Relaxed structures: Co4InBi

In Co4InBi, every Co atom was replaced by Cu, Pd or Au. Each began in the structure of Co4InBi, and the atoms and the lattice relaxed within its symmetry.

Cu4InBi (P-6m2), unstable to distortion according to a learned potential, relaxed in PBEsol (VASP):
{"group": "P-6m2", "cell": {"a": 4.503, "c": 5.545}, "sites": [["Bi", "1c", "1/3", "2/3", 0], ["Cu", "1a", 0, 0, 0], ["Cu", "1d", "1/3", "2/3", 0.5], ["Cu", "2i", "2/3", "1/3", 0.2763], ["In", "1b", 0, 0, 0.5]]}

Cu4InBi (P-6m2), held on the lattice of Co4InBi, relaxed in PBEsol (VASP):
{"group": "P-6m2", "cell": {"a": 4.316, "c": 5.199}, "sites": [["Bi", "1c", "1/3", "2/3", 0], ["Cu", "1a", 0, 0, 0], ["Cu", "1d", "1/3", "2/3", 0.5], ["Cu", "2i", "2/3", "1/3", 0.265], ["In", "1b", 0, 0, 0.5]]}
